Relaxed structures: CaPb2Zr3O9

A uniaxial stress strained CaPb2Zr3O9 along [010]. Positive strain is tensile. Indices refer to the conventional cell of the ordered crystal (Amm2). The atoms and the rest of the lattice relaxed, so that the only stress is the imposed one.

CaPb2Zr3O9 (Amm2), -2% uniaxial strain along [010], relaxed in PBEsol (Quantum ESPRESSO):
{"group": "Amm2", "cell": {"a": 12.358, "b": 5.702, "c": 6.055}, "sites": [["Ca", "2a", 0, 0, 0.93], ["O", "2a", 0, 0, 0.5525], ["O", "4c", 0.3324, 0, 0.5601], ["O", "4e", 0.5, 0.234, 0.7976], ["O", "8f", 0.1593, 0.2316, 0.7985], ["Pb", "4c", 0.3313, 0, 0.9472], ["Zr", "2b", 0.5, 0, 0.5129], ["Zr", "4c", 0.164, 0, 0.5109]]}

CaPb2Zr3O9 (Amm2), -1% uniaxial strain along [010], relaxed in PBEsol (Quantum ESPRESSO):
{"group": "Amm2", "cell": {"a": 12.329, "b": 5.76, "c": 6.026}, "sites": [["Ca", "2a", 0, 0, 0.9313], ["O", "2a", 0, 0, 0.5525], ["O", "4c", 0.3324, 0, 0.5601], ["O", "4e", 0.5, 0.2335, 0.7979], ["O", "8f", 0.1594, 0.2314, 0.7985], ["Pb", "4c", 0.3314, 0, 0.9483], ["Zr", "2b", 0.5, 0, 0.5117], ["Zr", "4c", 0.164, 0, 0.5096]]}

CaPb2Zr3O9 (Amm2), +1% uniaxial strain along [010], relaxed in PBEsol (Quantum ESPRESSO):
{"group": "Amm2", "cell": {"a": 12.27, "b": 5.876, "c": 5.973}, "sites": [["Ca", "2a", 0, 0, 0.9334], ["O", "2a", 0, 0, 0.5523], ["O", "4c", 0.3325, 0, 0.5602], ["O", "4e", 0.5, 0.2328, 0.7984], ["O", "8f", 0.1596, 0.231, 0.7986], ["Pb", "4c", 0.3315, 0, 0.9502], ["Zr", "2b", 0.5, 0, 0.5091], ["Zr", "4c", 0.1641, 0, 0.5072]]}

CaPb2Zr3O9 (Amm2), +2% uniaxial strain along [010], relaxed in PBEsol (Quantum ESPRESSO):
{"group": "Amm2", "cell": {"a": 12.241, "b": 5.935, "c": 5.949}, "sites": [["Ca", "2a", 0, 0, 0.9342], ["O", "2a", 0, 0, 0.5523], ["O", "4c", 0.3325, 0, 0.5604], ["O", "4e", 0.5, 0.2326, 0.7987], ["O", "8f", 0.1597, 0.231, 0.7986], ["Pb", "4c", 0.3316, 0, 0.9511], ["Zr", "2b", 0.5, 0, 0.5079], ["Zr", "4c", 0.1642, 0, 0.5059]]}

CaPb2Zr3O9 (Amm2), +2% uniaxial strain along [010], other dimensions held, relaxed in PBEsol (Quantum ESPRESSO):
{"group": "Amm2", "cell": {"a": 12.299, "b": 5.935, "c": 5.998}, "sites": [["Ca", "2a", 0, 0, 0.9315], ["O", "2a", 0, 0, 0.5529], ["O", "4c", 0.3325, 0, 0.5604], ["O", "4e", 0.5, 0.2333, 0.7995], ["O", "8f", 0.1597, 0.2315, 0.7998], ["Pb", "4c", 0.3316, 0, 0.9479], ["Zr", "2b", 0.5, 0, 0.5085], ["Zr", "4c", 0.1641, 0, 0.5067]]}
